Orthorhombic RuNiGe2 from first principles

The starting structure is that of NiGe (Pnma), with 1/2 of the Ni replaced by Ru in one ordered arrangement.

We optimised the atoms and lattice with plane-wave PBE in GPAW, keeping the symmetry. For comparison we relaxed it with the machine-learned potential SevenNet-l3i5.

Computing times, on virtual CPUs of a shared server
Method | k-points | One run
PBE (GPAW) | 8×4×4 | 2.2 min on 2 CPUs
SevenNet-l3i5 | n/a | under 1 s on 1 CPU
One run is the wall time to compute the 8-atom cell from scratch, at fixed geometry with those k-points, plus any analysis of its bands, orbitals and charges, which differs between methods.

The properties listed below are for a state with no moment on Ni.

The crystal is orthorhombic (Pmn21). Its primitive cell in POSCAR format:
RuNiGe2
1.0
3.1895 0 0
0 5.6487 0
0 0 6.4156
Ni Ge Ru
2 4 2
Direct
0 0.2493 0.6986
0.5 0.7507 0.1986
0.5 0.0629 0.9366
0 0.4502 0.0642
0.5 0.5498 0.5642
0 0.9371 0.4366
0.5 0.2454 0.3006
0 0.7546 0.8006

At 0 K, PBE finds no imaginary vibration at the zone centre.

Formation energy (eV/atom): PBE gives −0.299, SevenNet-l3i5 gives −0.317
Volume per atom (Å³): PBE gives 14.45, SevenNet-l3i5 gives 14.49
Bulk modulus (GPa): PBE gives 162, SevenNet-l3i5 gives 161
Highest TO phonon at Γ (cm⁻¹): PBE gives 295, SevenNet-l3i5 gives 265

It has no band gap in PBE.